Relaxed structures: Ge3Si3N8

In Ge3Si3N8, one Ge atom in 6 was replaced by Al, Ga or In. All runs used one cell of 28 atoms, in which the atoms and the lattice relaxed.

In substituting for Ge in Ge3Si3N8 (P-6), 1 in 6, spin-polarized, relaxed in PBEsol (VASP):
28
Lattice="0 0 -6.0458 7.9529 0.0547 0 -4.0239 -6.8696 0" pbc="T T T"
N 6.608 -1.99 -6.043
N 1.363 -6.5 -4.534
N -2.286 -4.793 -4.534
In 3.697 -4.095 -4.534
N 1.04 -2.326 -4.534
N 3.987 -2.065 -4.534
Ge 5.705 -1.453 -4.534
Ge 2.457 -1.072 -4.534
Si 1.329 -5.656 -2.981
Si -1.618 -5.211 -3.013
N -0.008 -4.542 -2.981
Si 0.234 -2.813 -3.019
N 6.608 -1.99 -3.026
N 2.426 -0.089 -2.995
N 2.768 -4.775 -2.893
N 1.208 -6.644 -1.511
N -2.435 -4.741 -1.511
Ge 3.713 -4.188 -1.511
N 1.015 -2.312 -1.511
N 3.936 -2.326 -1.511
Ge 5.646 -1.581 -1.511
Ge 2.481 -1.16 -1.511
N 2.768 -4.775 -0.13
Si 1.329 -5.656 -0.042
Si -1.618 -5.211 -0.01
N -0.008 -4.542 -0.041
Si 0.234 -2.813 -0.004
N 2.426 -0.089 -0.028
